Computed properties of Sr2La2CoRh (C2/m)

Sr2La2CoRh was built from SrLaCo (Cmcm) by making a 2 + 2 superlattice of Co and Rh (001) planes (on the ordered crystal's own axes).

Method
The geometry is from r2SCAN (500 eV cutoff) under symmetry constraints. Values from the hybrid HSE06, PBEsol and the machine-learned potential SevenNet-l3i5 follow a separate relaxation.

Computing times, on virtual CPUs of a shared AMD EPYC server
Method | k-points | One run
r2SCAN | 8×4×8 | 3.4 min on 2 CPUs
PBEsol | 8×4×8 | 1.8 min on 2 CPUs
r2SCAN+rVV10 | 8×4×8 | 1.7 min on 2 CPUs
HSE06 | 8×4×8 | 75 s on 16 CPUs
SevenNet-l3i5 | n/a | under 1 s on 1 CPU
One run is the wall time to compute the 12-atom cell from scratch, at fixed geometry with those k-points, plus any analysis of its bands, orbitals and charges, which differs between methods.

The properties listed below are for a state with no moment on Co. HSE06 tends to make a metal's bands too wide and its moments too large, so a GGA is often nearer to measurement. The density of states is a broadened average over interpolated bands, and can be 20% or more from the value at the Fermi level itself.

Structure
The crystal is monoclinic (C2/m). Its primitive cell in extended XYZ format, in Å:
12
Lattice="-0.6459 3.9343 0 0.034 0.0056 8.1008 12.2697 -0.0058 0.0493" pbc="T T T"
Rh 1.115 0.183 3.042
Rh 10.543 3.751 5.108
Co 0.676 0.111 7.171
Co 10.982 3.823 0.979
Sr 4.357 0.715 3.092
Sr 4.445 0.73 7.091
Sr 7.213 3.204 1.059
Sr 7.301 3.219 5.058
La 10.535 1.73 3.012
La 10.395 1.707 7.165
La 1.263 2.227 0.985
La 1.123 2.204 5.138

Properties
Formation energy (eV/atom): r2SCAN gives −0.166, HSE06 gives −0.142, PBEsol gives −0.196, SevenNet-l3i5 gives −0.286
Volume per atom (Å³): r2SCAN gives 32.58, HSE06 gives 33.23, PBEsol gives 30.34, SevenNet-l3i5 gives 32.28
Density of states within 0.4 eV of E_F (states/eV per atom): r2SCAN gives 0.96, HSE06 gives 0.71, PBEsol gives 0.93

It has no band gap in r2SCAN. It has none in HSE06 either.

Stability
At 0 K, SevenNet-l3i5 finds almost no stiffness against one strain.